Relaxed structures: Mn2CoNi

In Mn2CoNi, a fraction x of the Mn atoms was replaced by W. Every composition used one cell of 8 atoms with 4 of these sites, and the atoms and the lattice relaxed.

Mn2CoNi (Pmmm), relaxed in LDA (VASP):
{"group": "Pmmm", "cell": {"a": 2.369, "b": 3.526, "c": 4.733}, "sites": [["Co", "1h", 0.5, 0.5, 0.5], ["Mn", "2q", 0, 0, 0.2568], ["Ni", "1f", 0.5, 0.5, 0]]}

W2CoNi (Pmmm), relaxed in LDA (VASP):
{"group": "Pmmm", "cell": {"a": 2.628, "b": 3.654, "c": 5.248}, "sites": [["Co", "1h", 0.5, 0.5, 0.5], ["Ni", "1f", 0.5, 0.5, 0], ["W", "2q", 0, 0, 0.2525]]}
